Relaxed structures: CuZn2InSe4

Hydrostatic pressure was applied to CuZn2InSe4. The atoms and the lattice relaxed at each pressure.

CuZn2InSe4 (I-42m), at 0.5 GPa, relaxed in PBE:
{"group": "I-42m", "cell": {"a": 5.785, "c": 11.597}, "sites": [["Cu", "2a", 0, 0, 0], ["In", "2b", 0, 0, 0.5], ["Se", "8i", 0.2346, 0.2346, 0.1282], ["Zn", "4d", 0, 0.5, 0.25]]}

CuZn2InSe4 (I-42m), at 1 GPa, relaxed in PBE:
{"group": "I-42m", "cell": {"a": 5.768, "c": 11.564}, "sites": [["Cu", "2a", 0, 0, 0], ["In", "2b", 0, 0, 0.5], ["Se", "8i", 0.2345, 0.2345, 0.1282], ["Zn", "4d", 0, 0.5, 0.25]]}

CuZn2InSe4 (I-42m), at 1.5 GPa, relaxed in PBE:
{"group": "I-42m", "cell": {"a": 5.752, "c": 11.533}, "sites": [["Cu", "2a", 0, 0, 0], ["In", "2b", 0, 0, 0.5], ["Se", "8i", 0.2344, 0.2344, 0.1283], ["Zn", "4d", 0, 0.5, 0.25]]}

CuZn2InSe4 (I-42m), at 2 GPa, relaxed in PBE:
{"group": "I-42m", "cell": {"a": 5.737, "c": 11.503}, "sites": [["Cu", "2a", 0, 0, 0], ["In", "2b", 0, 0, 0.5], ["Se", "8i", 0.2343, 0.2343, 0.1283], ["Zn", "4d", 0, 0.5, 0.25]]}
